Sc2InY2N5 (R-3m)

Sc2InY2N5 was built from Sc2InAl2N5 (R-3m; itself made from ScN by substitution) by replacing Al by Y.

Method
VASP relaxed the cell in PBEsol, with PBE PAW potentials (N, Sc_sv, Y_sv, In_d), a 520 eV cutoff, Gaussian smearing of 0.02 eV. A copy was also relaxed with the machine-learned potential PET-OMat-S and LAK (VASP).

Computing times, on virtual CPUs of a shared server
Method | k-points | One run
PBEsol (VASP) | 9×9×9 | 3 min on 2 CPUs
LAK (VASP) | 9×9×9 | 5.9 min on 8 CPUs
PET-OMat-S | n/a | under 1 s on 1 CPU
One run is the wall time to compute the 10-atom cell from scratch, at fixed geometry with those k-points, plus any analysis of its bands, orbitals and charges, which differs between methods.

Structure
The crystal is trigonal, R-3m (No. 166, hexagonal axes), with a = 3.312 Å, c = 40.103 Å. Its sites are N 3b (0, 0, 1/2), 6c (0, 0, 0.0956), 6c (0, 0, 0.2997); Y 6c (0, 0, 0.2023); Sc 6c (0, 0, 0.3971); In 3a (0, 0, 0). Y has 6 N at 2.38 to 2.39 Å; Sc has 6 N at 2.26 to 2.30 Å; In has 6 N at 2.34 Å.

Properties
Property | PBEsol | PET-OMat-S | LAK
Band gap (eV) | 0.49 | n/a | 1.16
Formation energy (eV/atom) | −1.515 | −1.408 | −1.547
Volume per atom (Å³) | 12.70 | 13.08 | 13.27
Bulk modulus (GPa) | n/a | 169 | n/a
Harmonic-mean electron mass (m_e) | 0.312 | n/a | 0.399
Harmonic-mean hole mass (m_e) | 0.41 | n/a | 0.46

In PBEsol the gap is indirect; the valence edge is mainly N p; the conduction edge is mainly Y d and Sc d.

Stability
At 0 K, PET-OMat-S finds no imaginary vibration in a supercell of 40 atoms.